Relaxed structures: In5GaP5Sb

In In5GaP5Sb, every Ga atom was replaced by B or Al. Each began in the structure of In5GaP5Sb, and the atoms and the lattice relaxed within its symmetry.

In5GaP5Sb (Pmm2), relaxed in PBEsol (VASP):
{"group": "Pmm2", "cell": {"a": 4.177, "b": 4.179, "c": 17.745}, "sites": [["Ga", "1d", 0.5, 0.5, 0.176], ["In", "1a", 0, 0, 0.0233], ["In", "1a", 0, 0, 0.3283], ["In", "1a", 0, 0, 0.6574], ["In", "1d", 0.5, 0.5, 0.4928], ["In", "1d", 0.5, 0.5, 0.8224], ["P", "1b", 0, 0.5, 0.106], ["P", "1b", 0, 0.5, 0.4105], ["P", "1b", 0, 0.5, 0.7399], ["P", "1c", 0.5, 0, 0.2456], ["P", "1c", 0.5, 0, 0.5751], ["Sb", "1c", 0.5, 0, 0.9228]]}

In5GaP5Sb (Pmm2), relaxed in SOGGA (VASP):
{"group": "Pmm2", "cell": {"a": 4.162, "b": 4.164, "c": 17.672}, "sites": [["Ga", "1d", 0.5, 0.5, 0.176], ["In", "1a", 0, 0, 0.0237], ["In", "1a", 0, 0, 0.3281], ["In", "1a", 0, 0, 0.6573], ["In", "1d", 0.5, 0.5, 0.4927], ["In", "1d", 0.5, 0.5, 0.8223], ["P", "1b", 0, 0.5, 0.1064], ["P", "1b", 0, 0.5, 0.4104], ["P", "1b", 0, 0.5, 0.7398], ["P", "1c", 0.5, 0, 0.2454], ["P", "1c", 0.5, 0, 0.575], ["Sb", "1c", 0.5, 0, 0.923]]}

In5BP5Sb (Pmm2), unstable to distortion according to a learned potential, relaxed in PBEsol (VASP):
{"group": "Pmm2", "cell": {"a": 3.966, "b": 4.077, "c": 17.764}, "sites": [["B", "1d", 0.5, 0.5, 0.8237], ["In", "1a", 0, 0, 0.3457], ["In", "1a", 0, 0, 0.6882], ["In", "1a", 0, 0, 0.9585], ["In", "1d", 0.5, 0.5, 0.1735], ["In", "1d", 0.5, 0.5, 0.5171], ["P", "1b", 0, 0.5, 0.4287], ["P", "1b", 0, 0.5, 0.7724], ["P", "1c", 0.5, 0, 0.2567], ["P", "1c", 0.5, 0, 0.6001], ["P", "1c", 0.5, 0, 0.8724], ["Sb", "1b", 0, 0.5, 0.0631]]}

In5BP5Sb (Pmm2), unstable to distortion according to a learned potential, relaxed in SOGGA (VASP):
{"group": "Pmm2", "cell": {"a": 3.948, "b": 4.064, "c": 17.682}, "sites": [["B", "1d", 0.5, 0.5, 0.8237], ["In", "1a", 0, 0, 0.3458], ["In", "1a", 0, 0, 0.689], ["In", "1a", 0, 0, 0.9576], ["In", "1d", 0.5, 0.5, 0.1733], ["In", "1d", 0.5, 0.5, 0.5176], ["P", "1b", 0, 0.5, 0.4288], ["P", "1b", 0, 0.5, 0.7733], ["P", "1c", 0.5, 0, 0.2565], ["P", "1c", 0.5, 0, 0.6006], ["P", "1c", 0.5, 0, 0.8713], ["Sb", "1b", 0, 0.5, 0.0625]]}

In5AlP5Sb (Pmm2), relaxed in r2SCAN (VASP):
{"group": "Pmm2", "cell": {"a": 4.197, "b": 4.197, "c": 17.793}, "sites": [["Al", "1d", 0.5, 0.5, 0.1759], ["In", "1a", 0, 0, 0.0239], ["In", "1a", 0, 0, 0.3276], ["In", "1a", 0, 0, 0.6573], ["In", "1d", 0.5, 0.5, 0.4925], ["In", "1d", 0.5, 0.5, 0.8227], ["P", "1b", 0, 0.5, 0.1074], ["P", "1b", 0, 0.5, 0.4101], ["P", "1b", 0, 0.5, 0.74], ["P", "1c", 0.5, 0, 0.2443], ["P", "1c", 0.5, 0, 0.5749], ["Sb", "1c", 0.5, 0, 0.9233]]}

In5AlP5Sb (Pmm2), relaxed in PBEsol (VASP):
{"group": "Pmm2", "cell": {"a": 4.184, "b": 4.184, "c": 17.69}, "sites": [["Al", "1d", 0.5, 0.5, 0.176], ["In", "1a", 0, 0, 0.024], ["In", "1a", 0, 0, 0.3277], ["In", "1a", 0, 0, 0.6573], ["In", "1d", 0.5, 0.5, 0.4925], ["In", "1d", 0.5, 0.5, 0.8225], ["P", "1b", 0, 0.5, 0.1072], ["P", "1b", 0, 0.5, 0.4101], ["P", "1b", 0, 0.5, 0.74], ["P", "1c", 0.5, 0, 0.2446], ["P", "1c", 0.5, 0, 0.5749], ["Sb", "1c", 0.5, 0, 0.9232]]}

In5AlP5Sb (Pmm2), relaxed in SOGGA (VASP):
{"group": "Pmm2", "cell": {"a": 4.172, "b": 4.172, "c": 17.607}, "sites": [["Al", "1d", 0.5, 0.5, 0.176], ["In", "1a", 0, 0, 0.0242], ["In", "1a", 0, 0, 0.3276], ["In", "1a", 0, 0, 0.6572], ["In", "1d", 0.5, 0.5, 0.4924], ["In", "1d", 0.5, 0.5, 0.8224], ["P", "1b", 0, 0.5, 0.1074], ["P", "1b", 0, 0.5, 0.4101], ["P", "1b", 0, 0.5, 0.7399], ["P", "1c", 0.5, 0, 0.2446], ["P", "1c", 0.5, 0, 0.5748], ["Sb", "1c", 0.5, 0, 0.9233]]}
